Relaxed structures: ZrSiO4

The amount of Sc in ZrSiO4 was varied, by putting it in place of one Zr atom in cells of 48 and 24 atoms. In each cell the atoms and the lattice relaxed.

Sc substituting for Zr in ZrSiO4 (I41/amd), 12.5% Sc, relaxed in r2SCAN (our DFT code):
{"group": "I-42m", "cell": {"a": 9.366, "c": 11.986}, "sites": [["O", "8i", 0.0924, 0.0924, 0.1598], ["O", "8i", 0.0936, 0.0936, 0.6641], ["O", "8i", 0.1577, 0.1577, 0.9633], ["O", "8i", 0.1581, 0.1581, 0.4653], ["O", "16j", 0.0915, 0.4077, 0.0894], ["O", "16j", 0.1567, 0.3414, 0.2858], ["Sc", "2b", 0, 0, 0.5], ["Si", "4c", 0, 0.5, 0], ["Si", "4e", 0, 0, 0.2496], ["Si", "8i", 0.2489, 0.2489, 0.3753], ["Zr", "2a", 0, 0, 0], ["Zr", "4d", 0, 0.5, 0.25], ["Zr", "8i", 0.2481, 0.2481, 0.6242]]}

Sc substituting for Zr in ZrSiO4 (I41/amd), 12.5% Sc, relaxed in PBEsol (our DFT code):
{"group": "I-42m", "cell": {"a": 9.355, "c": 11.962}, "sites": [["O", "8i", 0.0926, 0.0926, 0.1588], ["O", "8i", 0.0939, 0.0939, 0.6632], ["O", "8i", 0.1576, 0.1576, 0.9643], ["O", "8i", 0.1578, 0.1578, 0.4663], ["O", "16j", 0.0916, 0.4074, 0.0904], ["O", "16j", 0.1565, 0.3415, 0.2849], ["Sc", "2b", 0, 0, 0.5], ["Si", "4c", 0, 0.5, 0], ["Si", "4e", 0, 0, 0.2497], ["Si", "8i", 0.2488, 0.2488, 0.3753], ["Zr", "2a", 0, 0, 0], ["Zr", "4d", 0, 0.5, 0.25], ["Zr", "8i", 0.2482, 0.2482, 0.6243]]}

Sc substituting for Zr in ZrSiO4 (I41/amd), 12.5% Sc, relaxed in r2SCAN+D3(BJ)-ATM (our DFT code):
{"group": "I-42m", "cell": {"a": 9.346, "c": 11.971}, "sites": [["O", "8i", 0.0925, 0.0925, 0.1598], ["O", "8i", 0.0937, 0.0937, 0.6641], ["O", "8i", 0.1577, 0.1577, 0.9633], ["O", "8i", 0.158, 0.158, 0.4652], ["O", "16j", 0.0915, 0.4076, 0.0894], ["O", "16j", 0.1566, 0.3414, 0.2858], ["Sc", "2b", 0, 0, 0.5], ["Si", "4c", 0, 0.5, 0], ["Si", "4e", 0, 0, 0.2496], ["Si", "8i", 0.2489, 0.2489, 0.3753], ["Zr", "2a", 0, 0, 0], ["Zr", "4d", 0, 0.5, 0.25], ["Zr", "8i", 0.2481, 0.2481, 0.6242]]}

Sc substituting for Zr in ZrSiO4 (I41/amd), 25% Sc, relaxed in r2SCAN (our DFT code):
{"group": "P-4m2", "cell": {"a": 6.614, "c": 6.003}, "sites": [["O", "4j", 0, 0.1877, 0.3265], ["O", "4j", 0, 0.3154, 0.9275], ["O", "4k", 0.1848, 0.5, 0.5712], ["O", "4k", 0.3163, 0.5, 0.1788], ["Sc", "1a", 0, 0, 0], ["Si", "1b", 0.5, 0.5, 0], ["Si", "1d", 0, 0, 0.5], ["Si", "2g", 0, 0.5, 0.7505], ["Zr", "1c", 0.5, 0.5, 0.5], ["Zr", "2g", 0, 0.5, 0.247]]}

Sc substituting for Zr in ZrSiO4 (I41/amd), 25% Sc, relaxed in PBEsol (our DFT code):
{"group": "P-4m2", "cell": {"a": 6.606, "c": 5.992}, "sites": [["O", "4j", 0, 0.1882, 0.3248], ["O", "4j", 0, 0.3149, 0.9295], ["O", "4k", 0.1851, 0.5, 0.5695], ["O", "4k", 0.3159, 0.5, 0.1808], ["Sc", "1a", 0, 0, 0], ["Si", "1b", 0.5, 0.5, 0], ["Si", "1d", 0, 0, 0.5], ["Si", "2g", 0, 0.5, 0.7507], ["Zr", "1c", 0.5, 0.5, 0.5], ["Zr", "2g", 0, 0.5, 0.2473]]}

Sc substituting for Zr in ZrSiO4 (I41/amd), 25% Sc, relaxed in LDA (Quantum ESPRESSO):
{"group": "P-4m2", "cell": {"a": 6.55, "c": 5.948}, "sites": [["O", "4j", 0, 0.1882, 0.3243], ["O", "4j", 0, 0.3144, 0.9295], ["O", "4k", 0.1853, 0.5, 0.5695], ["O", "4k", 0.3157, 0.5, 0.1807], ["Sc", "1a", 0, 0, 0], ["Si", "1b", 0.5, 0.5, 0], ["Si", "1d", 0, 0, 0.5], ["Si", "2g", 0, 0.5, 0.7509], ["Zr", "1c", 0.5, 0.5, 0.5], ["Zr", "2g", 0, 0.5, 0.2474]]}

Sc substituting for Zr in ZrSiO4 (I41/amd), 25% Sc, relaxed in r2SCAN+D3(BJ)-ATM (our DFT code):
{"group": "P-4m2", "cell": {"a": 6.6, "c": 5.995}, "sites": [["O", "4j", 0, 0.1878, 0.3265], ["O", "4j", 0, 0.3152, 0.9275], ["O", "4k", 0.1849, 0.5, 0.5713], ["O", "4k", 0.3161, 0.5, 0.1788], ["Sc", "1a", 0, 0, 0], ["Si", "1b", 0.5, 0.5, 0], ["Si", "1d", 0, 0, 0.5], ["Si", "2g", 0, 0.5, 0.7506], ["Zr", "1c", 0.5, 0.5, 0.5], ["Zr", "2g", 0, 0.5, 0.247]]}
